Relaxed structures: C2H3As

In C2H3As, every As atom was replaced by P or Bi. Each began in the structure of C2H3As, and the atoms and the lattice relaxed within its symmetry.

C2H3As (Cmc21), relaxed in vdW-DF2 (VASP):
{"group": "Cmc2_1", "cell": {"a": 6.686, "b": 5.961, "c": 9.143}, "sites": [["As", "4a", 0, 0.4586, 0.8969], ["C", "4a", 0, 0.0638, 0.1264], ["C", "4a", 0, 0.2461, 0.0193], ["H", "4a", 0, 0.1008, 0.5725], ["H", "8b", 0.1327, 0.0714, 0.197]]}

C2H3As (Cmc21), relaxed in vdW-DF-cx (VASP):
{"group": "Cmc2_1", "cell": {"a": 6.27, "b": 5.668, "c": 9.314}, "sites": [["As", "4a", 0, 0.4638, 0.8961], ["C", "4a", 0, 0.0611, 0.1263], ["C", "4a", 0, 0.2457, 0.0185], ["H", "4a", 0, 0.1162, 0.5757], ["H", "8b", 0.143, 0.0723, 0.1961]]}

C2H3As (Cmc21), relaxed in r2SCAN+rVV10 (VASP):
{"group": "Cmc2_1", "cell": {"a": 6.283, "b": 5.619, "c": 9.218}, "sites": [["As", "4a", 0, 0.461, 0.8944], ["C", "4a", 0, 0.06, 0.1268], ["C", "4a", 0, 0.2449, 0.0181], ["H", "4a", 0, 0.1173, 0.5765], ["H", "8b", 0.1414, 0.0717, 0.1966]]}

C2H3As (Cmc21), relaxed in LDA (CP2K):
{"group": "Cmc2_1", "cell": {"a": 5.912, "b": 5.424, "c": 8.739}, "sites": [["As", "4a", 0, 0.476, 0.89], ["C", "4a", 0, 0.0554, 0.1269], ["C", "4a", 0, 0.2468, 0.0157], ["H", "4a", 0, 0.1298, 0.5724], ["H", "8b", 0.1516, 0.0643, 0.2019]]}

C2H3P (Cmc21), relaxed in vdW-DF2 (VASP):
{"group": "Cmc2_1", "cell": {"a": 6.571, "b": 5.808, "c": 8.971}, "sites": [["C", "4a", 0, 0.0646, 0.1259], ["C", "4a", 0, 0.2503, 0.0161], ["H", "4a", 0, 0.1045, 0.5715], ["H", "8b", 0.1349, 0.0735, 0.1977], ["P", "4a", 0, 0.4492, 0.9]]}

C2H3P (Cmc21), relaxed in vdW-DF-cx (VASP):
{"group": "Cmc2_1", "cell": {"a": 6.3, "b": 5.639, "c": 9.001}, "sites": [["C", "4a", 0, 0.0625, 0.1259], ["C", "4a", 0, 0.2501, 0.0159], ["H", "4a", 0, 0.1144, 0.5722], ["H", "8b", 0.1422, 0.073, 0.198], ["P", "4a", 0, 0.454, 0.899]]}

C2H3P (Cmc21), relaxed in r2SCAN+rVV10 (VASP):
{"group": "Cmc2_1", "cell": {"a": 6.211, "b": 5.509, "c": 9.03}, "sites": [["C", "4a", 0, 0.0599, 0.1264], ["C", "4a", 0, 0.2481, 0.0152], ["H", "4a", 0, 0.1207, 0.5751], ["H", "8b", 0.1429, 0.0726, 0.1975], ["P", "4a", 0, 0.4513, 0.8972]]}

C2H3P (Cmc21), relaxed in LDA (CP2K):
{"group": "Cmc2_1", "cell": {"a": 5.927, "b": 5.388, "c": 8.532}, "sites": [["C", "4a", 0, 0.0565, 0.1266], ["C", "4a", 0, 0.2511, 0.0134], ["H", "4a", 0, 0.1287, 0.5697], ["H", "8b", 0.151, 0.0654, 0.2032], ["P", "4a", 0, 0.4665, 0.8928]]}

C2H3P (Cmc21), held on the lattice of C2H3As, relaxed in HSE06+D3 (VASP) (doubtful: two programs disagree under rVV10):
{"group": "Cmc2_1", "cell": {"a": 6.633, "b": 5.862, "c": 9.371}, "sites": [["C", "4a", 0, 0.0669, 0.1247], ["C", "4a", 0, 0.2454, 0.0182], ["H", "4a", 0, 0.1016, 0.5746], ["H", "8b", 0.1335, 0.0784, 0.1929], ["P", "4a", 0, 0.4364, 0.9056]]}

C2H3P (Cmc21), held on the lattice of C2H3As, relaxed in rVV10 (our DFT code) (doubtful: two programs disagree under rVV10):
{"group": "Cmc2_1", "cell": {"a": 6.312, "b": 5.693, "c": 9.06}, "sites": [["C", "4a", 0, 0.0655, 0.1259], ["C", "4a", 0, 0.2509, 0.0159], ["H", "4a", 0, 0.1093, 0.5735], ["H", "8b", 0.1411, 0.0762, 0.1974], ["P", "4a", 0, 0.4522, 0.8989]]}

C2H3P (Cmc21), held on the lattice of C2H3As, relaxed in r2SCAN+D3(BJ) (our DFT code) (doubtful: two programs disagree under rVV10):
{"group": "Cmc2_1", "cell": {"a": 6.37, "b": 5.692, "c": 9.192}, "sites": [["C", "4a", 0, 0.0657, 0.1255], ["C", "4a", 0, 0.249, 0.0171], ["H", "4a", 0, 0.108, 0.5744], ["H", "8b", 0.1389, 0.0773, 0.1952], ["P", "4a", 0, 0.4466, 0.9015]]}

C2H3P (Cmc21), held on the lattice of C2H3As, relaxed in vdW-DF2 (VASP):
{"group": "Cmc2_1", "cell": {"a": 6.7, "b": 5.989, "c": 9.086}, "sites": [["C", "4a", 0, 0.0682, 0.1252], ["C", "4a", 0, 0.2496, 0.0175], ["H", "4a", 0, 0.0952, 0.5706], ["H", "8b", 0.1324, 0.0761, 0.196], ["P", "4a", 0, 0.4436, 0.9036]]}

C2H3P (Cmc21), held on the lattice of C2H3As, relaxed in vdW-DF-cx (VASP):
{"group": "Cmc2_1", "cell": {"a": 6.293, "b": 5.69, "c": 9.246}, "sites": [["C", "4a", 0, 0.0659, 0.1254], ["C", "4a", 0, 0.2498, 0.0168], ["H", "4a", 0, 0.1102, 0.5743], ["H", "8b", 0.1423, 0.0777, 0.1955], ["P", "4a", 0, 0.4494, 0.9014]]}

C2H3P (Cmc21), held on the lattice of C2H3As, relaxed in r2SCAN+rVV10 (VASP):
{"group": "Cmc2_1", "cell": {"a": 6.298, "b": 5.638, "c": 9.17}, "sites": [["C", "4a", 0, 0.0651, 0.1257], ["C", "4a", 0, 0.2493, 0.0163], ["H", "4a", 0, 0.1113, 0.5751], ["H", "8b", 0.1409, 0.0774, 0.1958], ["P", "4a", 0, 0.4481, 0.9002]]}

C2H3P (Cmc21), held on the lattice of C2H3As, relaxed in LDA (CP2K):
{"group": "Cmc2_1", "cell": {"a": 5.912, "b": 5.427, "c": 8.739}, "sites": [["C", "4a", 0, 0.0607, 0.1263], ["C", "4a", 0, 0.2517, 0.0141], ["H", "4a", 0, 0.1241, 0.572], ["H", "8b", 0.1513, 0.071, 0.201], ["P", "4a", 0, 0.4629, 0.8945]]}
